Relaxed structures: MgSiAs2

In MgSiAs2, one Mg atom in 16 was replaced by Cu, Ga or Sb. All runs used one cell of 64 atoms, in which the atoms and the lattice relaxed.

Cu substituting for Mg in MgSiAs2 (I-42d), 1 in 16, spin-polarized, relaxed in r2SCAN:
{"group": "I-4", "cell": {"a": 11.803, "c": 21.316}, "sites": [["As", "8g", 0.1058, 0.1253, 0.6873], ["As", "8g", 0.106, 0.6274, 0.1871], ["As", "8g", 0.1071, 0.1248, 0.1874], ["As", "8g", 0.109, 0.6237, 0.6869], ["As", "8g", 0.1176, 0.8634, 0.0565], ["As", "8g", 0.1243, 0.3571, 0.5627], ["As", "8g", 0.1259, 0.3572, 0.0629], ["As", "8g", 0.1272, 0.8556, 0.5626], ["Cu", "2a", 0, 0, 0], ["Mg", "2b", 0, 0, 0.5], ["Mg", "4f", 0, 0.5, 0.0004], ["Mg", "8g", 0, 0.7536, 0.8775], ["Mg", "8g", 0.0004, 0.2502, 0.3741], ["Mg", "8g", 0.2496, 0.2499, 0.7495], ["Si", "2c", 0, 0.5, 0.25], ["Si", "2d", 0, 0.5, 0.75], ["Si", "4e", 0, 0, 0.2498], ["Si", "8g", 0.0007, 0.2474, 0.1231], ["Si", "8g", 0.0013, 0.7494, 0.625], ["Si", "8g", 0.2482, 0.7512, 0.9994]]}

Cu substituting for Mg in MgSiAs2 (I-42d), 1 in 16, spin-polarized, relaxed in PBEsol:
{"group": "I-4", "cell": {"a": 11.823, "c": 21.136}, "sites": [["As", "8g", 0.1058, 0.1251, 0.6871], ["As", "8g", 0.1058, 0.6276, 0.1871], ["As", "8g", 0.1072, 0.1247, 0.1876], ["As", "8g", 0.1091, 0.6235, 0.6867], ["As", "8g", 0.1159, 0.865, 0.0561], ["As", "8g", 0.1246, 0.3573, 0.5626], ["As", "8g", 0.126, 0.357, 0.063], ["As", "8g", 0.1276, 0.8553, 0.5625], ["Cu", "2a", 0, 0, 0], ["Mg", "2b", 0, 0, 0.5], ["Mg", "4f", 0, 0.5, 0.0006], ["Mg", "8g", 0.0002, 0.246, 0.8778], ["Mg", "8g", 0.0006, 0.2503, 0.374], ["Mg", "8g", 0.2495, 0.2499, 0.7495], ["Si", "2c", 0, 0.5, 0.25], ["Si", "2d", 0, 0.5, 0.75], ["Si", "4e", 0, 0, 0.2499], ["Si", "8g", 0.0007, 0.247, 0.1231], ["Si", "8g", 0.0013, 0.7493, 0.6249], ["Si", "8g", 0.2473, 0.7521, 0.9997]]}

Ga substituting for Mg in MgSiAs2 (I-42d), 1 in 16, relaxed in r2SCAN:
{"group": "I-4", "cell": {"a": 11.813, "c": 21.412}, "sites": [["As", "8g", 0.1063, 0.6264, 0.187], ["As", "8g", 0.1068, 0.6251, 0.6872], ["As", "8g", 0.107, 0.125, 0.6874], ["As", "8g", 0.1077, 0.1247, 0.1884], ["As", "8g", 0.122, 0.8612, 0.0614], ["As", "8g", 0.1246, 0.357, 0.5624], ["As", "8g", 0.125, 0.3563, 0.0627], ["As", "8g", 0.1261, 0.8563, 0.5624], ["Ga", "2a", 0, 0, 0], ["Mg", "2b", 0, 0, 0.5], ["Mg", "4f", 0, 0.5, 0.0004], ["Mg", "8g", 0.0002, 0.2501, 0.3749], ["Mg", "8g", 0.0012, 0.7495, 0.8747], ["Mg", "8g", 0.2493, 0.2497, 0.7505], ["Si", "2c", 0, 0.5, 0.25], ["Si", "2d", 0, 0.5, 0.75], ["Si", "4e", 0, 0, 0.2505], ["Si", "8g", 0, 0.7505, 0.6248], ["Si", "8g", 0.0019, 0.2483, 0.1251], ["Si", "8g", 0.2491, 0.7507, 0.9994]]}

Ga substituting for Mg in MgSiAs2 (I-42d), 1 in 16, relaxed in PBEsol:
{"group": "I-4", "cell": {"a": 11.84, "c": 21.219}, "sites": [["As", "8g", 0.1061, 0.6265, 0.1869], ["As", "8g", 0.1065, 0.6254, 0.6873], ["As", "8g", 0.107, 0.1251, 0.6871], ["As", "8g", 0.1076, 0.1247, 0.1887], ["As", "8g", 0.1219, 0.862, 0.0616], ["As", "8g", 0.1246, 0.3573, 0.5623], ["As", "8g", 0.125, 0.3559, 0.0628], ["As", "8g", 0.1266, 0.8559, 0.5623], ["Ga", "2a", 0, 0, 0], ["Mg", "2b", 0, 0, 0.5], ["Mg", "4f", 0, 0.5, 0.0008], ["Mg", "8g", 0.0002, 0.2503, 0.375], ["Mg", "8g", 0.0013, 0.7492, 0.8742], ["Mg", "8g", 0.2492, 0.2494, 0.7505], ["Si", "2c", 0, 0.5, 0.25], ["Si", "2d", 0, 0.5, 0.75], ["Si", "4e", 0, 0, 0.2508], ["Si", "8g", 0.0001, 0.7505, 0.6245], ["Si", "8g", 0.0018, 0.2478, 0.1251], ["Si", "8g", 0.2484, 0.7512, 0.9995]]}

Sb substituting for Mg in MgSiAs2 (I-42d), 1 in 16, relaxed in r2SCAN:
{"group": "I-4", "cell": {"a": 11.946, "c": 21.129}, "sites": [["As", "8g", 0.1054, 0.6246, 0.1869], ["As", "8g", 0.1064, 0.1256, 0.1867], ["As", "8g", 0.1067, 0.1255, 0.6896], ["As", "8g", 0.1068, 0.6242, 0.6871], ["As", "8g", 0.1206, 0.8612, 0.5642], ["As", "8g", 0.1236, 0.3541, 0.563], ["As", "8g", 0.1265, 0.3579, 0.0613], ["As", "8g", 0.1349, 0.8461, 0.0643], ["Mg", "2b", 0, 0, 0.5], ["Mg", "4f", 0, 0.5, 0.5011], ["Mg", "8g", 0.0012, 0.7504, 0.3738], ["Mg", "8g", 0.002, 0.7498, 0.8757], ["Mg", "8g", 0.2492, 0.2496, 0.2513], ["Sb", "2a", 0, 0, 0], ["Si", "2c", 0, 0.5, 0.25], ["Si", "2d", 0, 0.5, 0.75], ["Si", "4e", 0, 0, 0.2487], ["Si", "8g", 0.0004, 0.249, 0.6264], ["Si", "8g", 0.0017, 0.252, 0.1242], ["Si", "8g", 0.2424, 0.2436, 0.5]]}

Sb substituting for Mg in MgSiAs2 (I-42d), 1 in 16, relaxed in PBEsol:
{"group": "I-4", "cell": {"a": 11.982, "c": 20.879}, "sites": [["As", "8g", 0.1047, 0.6248, 0.1866], ["As", "8g", 0.1067, 0.6236, 0.6867], ["As", "8g", 0.1068, 0.1258, 0.1873], ["As", "8g", 0.1068, 0.1259, 0.6899], ["As", "8g", 0.1209, 0.8613, 0.5647], ["As", "8g", 0.1237, 0.3539, 0.5628], ["As", "8g", 0.1267, 0.3577, 0.061], ["As", "8g", 0.1341, 0.847, 0.0645], ["Mg", "2b", 0, 0, 0.5], ["Mg", "4f", 0, 0.5, 0.5011], ["Mg", "8g", 0.0017, 0.7501, 0.3735], ["Mg", "8g", 0.0028, 0.75, 0.8759], ["Mg", "8g", 0.2493, 0.2497, 0.2523], ["Sb", "2a", 0, 0, 0], ["Si", "2c", 0, 0.5, 0.25], ["Si", "2d", 0, 0.5, 0.75], ["Si", "4e", 0, 0, 0.2488], ["Si", "8g", 0.0005, 0.2491, 0.6265], ["Si", "8g", 0.0027, 0.2515, 0.1241], ["Si", "8g", 0.2425, 0.2436, 0.4996]]}
